Relaxed structures: HfZr3N4

In HfZr3N4, every Zr atom was replaced by Ti, Nb or Ta. Each began in the structure of HfZr3N4, and the atoms and the lattice relaxed within its symmetry.

HfTa3N4 (P-6m2), relaxed in PBEsol (VASP):
{"group": "P-6m2", "cell": {"a": 2.979, "c": 11.079}, "sites": [["Hf", "1a", 0, 0, 0], ["N", "2h", "1/3", "2/3", 0.1293], ["N", "2h", "1/3", "2/3", 0.3754], ["Ta", "1b", 0, 0, 0.5], ["Ta", "2i", "2/3", "1/3", 0.2493]]}

HfTa3N4 (P-6m2), held on the lattice of HfZr3N4, relaxed in PBEsol (VASP):
{"group": "P-6m2", "cell": {"a": 3.154, "c": 10.852}, "sites": [["Hf", "1a", 0, 0, 0], ["N", "2h", "1/3", "2/3", 0.1292], ["N", "2h", "1/3", "2/3", 0.3755], ["Ta", "1b", 0, 0, 0.5], ["Ta", "2i", "2/3", "1/3", 0.2487]]}
